Tetragonal Sc2AlGaP4 from first principles

This crystal was derived from ScGaN2 (P4/mmm; itself made from ScN by substitution) by making a 1 + 1 superlattice of Ga and Al (001) planes, then replacing N by P.

Method
Structure relaxed by PBE in the program VASP. Relaxed separately: the machine-learned potential PET-MAD-S 1.6.

Computing times, on virtual CPUs of a shared server
Method | k-points | One run
PBE (VASP) | 10×10×4 | 3.7 min on 1 CPU
MS2 (VASP) | 10×10×4 | 6.3 min on 2 CPUs
PET-MAD-S 1.6 | n/a | under 1 s on 1 CPU
One run is the wall time to compute the 8-atom cell from scratch, at fixed geometry with those k-points, plus any analysis of its bands, orbitals and charges, which differs between methods.

A machine-learned potential finds that this structure, once disturbed, distorts and gains at least 34 meV per atom. The density of states is a broadened average over interpolated bands, and can be 20% or more from the value at the Fermi level itself. The formation energy's elemental references include orthorhombic P.

Structure
data_Sc2AlGaP4
_symmetry_space_group_name_H-M 'P4/mmm'
_symmetry_Int_Tables_number 123
_cell_length_a 3.672
_cell_length_b 3.672
_cell_length_c 10.808
_cell_angle_alpha 90
_cell_angle_beta 90
_cell_angle_gamma 90
loop_
_atom_site_label
_atom_site_fract_x
_atom_site_fract_y
_atom_site_fract_z
P1 0 0 0.2375
P2 0.5 0.5 0
P3 0.5 0.5 0.5
Sc1 0.5 0.5 0.2475
Al1 0 0 0
Ga1 0 0 0.5

Properties
Property | PBE | PET-MAD-S 1.6
Formation energy (eV/atom) | −0.751 | −0.851
Volume per atom (Å³) | 18.22 | 18.14
Bulk modulus (GPa) | n/a | 94
Density of states at E_F (states/eV per atom) | 0.27 | n/a

It has no band gap in PBE, and the states at the Fermi level are mainly P p.

Stability
At 0 K, PET-MAD-S 1.6 finds it unstable, with imaginary vibration at the zone centre (down to 56i cm⁻¹).